Relaxed structures: Ca4Ta2O9

In Ca4Ta2O9, every Ca atom was replaced by Sr or Pb. Each began in the structure of Ca4Ta2O9, and the atoms and the lattice relaxed within its symmetry.

Ca4Ta2O9 (P63/m), relaxed in HSE06:
{"group": "P6_3/m", "cell": {"a": 5.656, "c": 15.089}, "sites": [["Ca", "2a", 0, 0, 0.25], ["Ca", "2b", 0, 0, 0], ["Ca", "4f", "1/3", "2/3", 0.1427], ["O", "6h", 0.0346, 0.6064, 0.75], ["O", "12i", 0.0574, 0.3451, 0.5985], ["Ta", "4f", "1/3", "2/3", 0.6504]]}

Ca4Ta2O9 (P63/m), relaxed in r2SCAN+rVV10:
{"group": "P6_3/m", "cell": {"a": 5.642, "c": 14.919}, "sites": [["Ca", "2a", 0, 0, 0.25], ["Ca", "2b", 0, 0, 0], ["Ca", "4f", "1/3", "2/3", 0.1418], ["O", "6h", 0.0323, 0.6043, 0.75], ["O", "12i", 0.0564, 0.3428, 0.5976], ["Ta", "4f", "1/3", "2/3", 0.6496]]}

Ca4Ta2O9 (P63/m), relaxed in r2SCANh+SOC:
{"group": "P6_3/m", "cell": {"a": 5.646, "c": 14.999}, "sites": [["Ca", "2a", 0, 0, 0.25], ["Ca", "2b", 0, 0, 0], ["Ca", "4f", "1/3", "2/3", 0.1424], ["O", "6h", 0.0336, 0.6048, 0.75], ["O", "12i", 0.0575, 0.344, 0.5982], ["Ta", "4f", "1/3", "2/3", 0.65]]}

Sr4Ta2O9 (P63/m), relaxed in HSE06:
{"group": "P6_3/m", "cell": {"a": 5.882, "c": 15.724}, "sites": [["O", "6h", 0.0417, 0.5931, 0.75], ["O", "12i", 0.0813, 0.3521, 0.603], ["Sr", "2a", 0, 0, 0.25], ["Sr", "2b", 0, 0, 0], ["Sr", "4f", "1/3", "2/3", 0.1382], ["Ta", "4f", "1/3", "2/3", 0.6549]]}

Sr4Ta2O9 (P63/m), relaxed in PBEsol:
{"group": "P6_3/m", "cell": {"a": 5.849, "c": 15.651}, "sites": [["O", "6h", 0.0385, 0.591, 0.75], ["O", "12i", 0.0793, 0.3487, 0.6029], ["Sr", "2a", 0, 0, 0.25], ["Sr", "2b", 0, 0, 0], ["Sr", "4f", "1/3", "2/3", 0.1385], ["Ta", "4f", "1/3", "2/3", 0.6549]]}

Sr4Ta2O9 (P63/m), relaxed in r2SCAN:
{"group": "P6_3/m", "cell": {"a": 5.886, "c": 15.69}, "sites": [["O", "6h", 0.0399, 0.5904, 0.75], ["O", "12i", 0.0823, 0.3505, 0.6029], ["Sr", "2a", 0, 0, 0.25], ["Sr", "2b", 0, 0, 0], ["Sr", "4f", "1/3", "2/3", 0.1374], ["Ta", "4f", "1/3", "2/3", 0.6548]]}

Sr4Ta2O9 (P63/m), relaxed in r2SCAN+rVV10:
{"group": "P6_3/m", "cell": {"a": 5.869, "c": 15.582}, "sites": [["O", "6h", 0.039, 0.5894, 0.75], ["O", "12i", 0.0819, 0.3495, 0.6025], ["Sr", "2a", 0, 0, 0.25], ["Sr", "2b", 0, 0, 0], ["Sr", "4f", "1/3", "2/3", 0.1366], ["Ta", "4f", "1/3", "2/3", 0.6545]]}

Sr4Ta2O9 (P63/m), relaxed in r2SCANh+SOC:
{"group": "P6_3/m", "cell": {"a": 5.874, "c": 15.665}, "sites": [["O", "6h", 0.0405, 0.5903, 0.75], ["O", "12i", 0.0827, 0.3508, 0.603], ["Sr", "2a", 0, 0, 0.25], ["Sr", "2b", 0, 0, 0], ["Sr", "4f", "1/3", "2/3", 0.1374], ["Ta", "4f", "1/3", "2/3", 0.6548]]}

Pb4Ta2O9 (P63/m), relaxed in PBEsol:
{"group": "P6_3/m", "cell": {"a": 5.921, "c": 15.819}, "sites": [["O", "6h", 0.0445, 0.5966, 0.75], ["O", "12i", 0.0836, 0.3523, 0.6035], ["Pb", "2a", 0, 0, 0.25], ["Pb", "2b", 0, 0, 0], ["Pb", "4f", "1/3", "2/3", 0.1396], ["Ta", "4f", "1/3", "2/3", 0.6545]]}

Pb4Ta2O9 (P63/m), relaxed in r2SCAN:
{"group": "P6_3/m", "cell": {"a": 5.941, "c": 15.877}, "sites": [["O", "6h", 0.0434, 0.5935, 0.75], ["O", "12i", 0.0868, 0.3529, 0.604], ["Pb", "2a", 0, 0, 0.25], ["Pb", "2b", 0, 0, 0], ["Pb", "4f", "1/3", "2/3", 0.1382], ["Ta", "4f", "1/3", "2/3", 0.6546]]}

Pb4Ta2O9 (P63/m), relaxed in r2SCAN+rVV10:
{"group": "P6_3/m", "cell": {"a": 5.92, "c": 15.766}, "sites": [["O", "6h", 0.0417, 0.5913, 0.75], ["O", "12i", 0.0867, 0.3513, 0.6038], ["Pb", "2a", 0, 0, 0.25], ["Pb", "2b", 0, 0, 0], ["Pb", "4f", "1/3", "2/3", 0.1371], ["Ta", "4f", "1/3", "2/3", 0.6545]]}

Pb4Ta2O9 (P63/m), relaxed in r2SCANh+SOC:
{"group": "P6_3/m", "cell": {"a": 5.928, "c": 15.844}, "sites": [["O", "6h", 0.0447, 0.5952, 0.75], ["O", "12i", 0.0861, 0.3534, 0.604], ["Pb", "2a", 0, 0, 0.25], ["Pb", "2b", 0, 0, 0], ["Pb", "4f", "1/3", "2/3", 0.138], ["Ta", "4f", "1/3", "2/3", 0.6546]]}

Sr4Ta2O9 (P63/m), held on the lattice of Ca4Ta2O9, relaxed in HSE06:
{"group": "P6_3/m", "cell": {"a": 5.656, "c": 15.09}, "sites": [["O", "6h", 0.0305, 0.5817, 0.75], ["O", "12i", 0.0788, 0.3429, 0.6005], ["Sr", "2a", 0, 0, 0.25], ["Sr", "2b", 0, 0, 0], ["Sr", "4f", "1/3", "2/3", 0.1321], ["Ta", "4f", "1/3", "2/3", 0.6538]]}

Sr4Ta2O9 (P63/m), held on the lattice of Ca4Ta2O9, relaxed in PBEsol:
{"group": "P6_3/m", "cell": {"a": 5.628, "c": 14.99}, "sites": [["O", "6h", 0.0272, 0.58, 0.75], ["O", "12i", 0.0766, 0.3397, 0.6005], ["Sr", "2a", 0, 0, 0.25], ["Sr", "2b", 0, 0, 0], ["Sr", "4f", "1/3", "2/3", 0.132], ["Ta", "4f", "1/3", "2/3", 0.6538]]}

Sr4Ta2O9 (P63/m), held on the lattice of Ca4Ta2O9, relaxed in r2SCAN:
{"group": "P6_3/m", "cell": {"a": 5.655, "c": 15.022}, "sites": [["O", "6h", 0.0283, 0.5791, 0.75], ["O", "12i", 0.0797, 0.3417, 0.6003], ["Sr", "2a", 0, 0, 0.25], ["Sr", "2b", 0, 0, 0], ["Sr", "4f", "1/3", "2/3", 0.1306], ["Ta", "4f", "1/3", "2/3", 0.6537]]}

Sr4Ta2O9 (P63/m), held on the lattice of Ca4Ta2O9, relaxed in r2SCAN+rVV10:
{"group": "P6_3/m", "cell": {"a": 5.642, "c": 14.92}, "sites": [["O", "6h", 0.0273, 0.5784, 0.75], ["O", "12i", 0.0793, 0.3411, 0.6], ["Sr", "2a", 0, 0, 0.25], ["Sr", "2b", 0, 0, 0], ["Sr", "4f", "1/3", "2/3", 0.1296], ["Ta", "4f", "1/3", "2/3", 0.6535]]}

Sr4Ta2O9 (P63/m), held on the lattice of Ca4Ta2O9, relaxed in r2SCANh+SOC:
{"group": "P6_3/m", "cell": {"a": 5.646, "c": 14.999}, "sites": [["O", "6h", 0.029, 0.5792, 0.75], ["O", "12i", 0.0801, 0.342, 0.6004], ["Sr", "2a", 0, 0, 0.25], ["Sr", "2b", 0, 0, 0], ["Sr", "4f", "1/3", "2/3", 0.1306], ["Ta", "4f", "1/3", "2/3", 0.6537]]}
